Relaxed structures: TaRuCo2

In TaRuCo2, every Ta atom was replaced by Nb or Ir. Each began in the structure of TaRuCo2, and the atoms and the lattice relaxed within its symmetry.

TaRuCo2 (P4/mmm), relaxed in PBE (VASP):
{"group": "P4/mmm", "cell": {"a": 3.739, "c": 3.715}, "sites": [["Co", "2e", 0, 0.5, 0.5], ["Ru", "1c", 0.5, 0.5, 0], ["Ta", "1a", 0, 0, 0]]}

NbRuCo2 (P4/mmm), relaxed in PBE (VASP):
{"group": "P4/mmm", "cell": {"a": 3.731, "c": 3.717}, "sites": [["Co", "2e", 0, 0.5, 0.5], ["Nb", "1a", 0, 0, 0], ["Ru", "1c", 0.5, 0.5, 0]]}

IrRuCo2 (P4/mmm), spin-polarized, relaxed in PBE (VASP):
{"group": "P4/mmm", "cell": {"a": 3.716, "c": 3.595}, "sites": [["Co", "2e", 0, 0.5, 0.5], ["Ir", "1a", 0, 0, 0], ["Ru", "1c", 0.5, 0.5, 0]]}

IrRuCo2 (P4/mmm), held on the lattice of TaRuCo2, spin-polarized, relaxed in PBE (VASP):
{"group": "P4/mmm", "cell": {"a": 3.739, "c": 3.715}, "sites": [["Co", "2e", 0, 0.5, 0.5], ["Ir", "1a", 0, 0, 0], ["Ru", "1c", 0.5, 0.5, 0]]}
